Relaxed structures: Ti2CN

The amount of O in Ti2CN was varied, by putting it in place of one C atom in cells of 28 and 16 atoms. In each cell the atoms and the lattice relaxed.

O substituting for C in Ti2CN (R-3m), 14.3% O, relaxed in PBE (VASP):
{"group": "R-3", "cell": {"a": 8.023, "c": 14.872}, "sites": [["C", "18f", 0.0488, 0.2399, 0.6669], ["N", "3b", 0, 0, 0.5], ["N", "18f", 0.0462, 0.2375, 0.1662], ["O", "3a", 0, 0, 0], ["Ti", "6c", 0, 0, 0.2515], ["Ti", "18f", 0.0462, 0.2466, 0.9149], ["Ti", "18f", 0.0466, 0.238, 0.4154]]}

O substituting for C in Ti2CN (R-3m), 25% O, relaxed in PBE (VASP):
{"group": "R-3m", "cell": {"a": 6.067, "c": 14.825}, "sites": [["C", "9e", 0, 0.5, 0], ["N", "3b", 0, 0, 0.5], ["N", "9d", 0, 0.5, 0.5], ["O", "3a", 0, 0, 0], ["Ti", "6c", 0, 0, 0.2502], ["Ti", "18h", 0.0113, 0.5056, 0.2489]]}
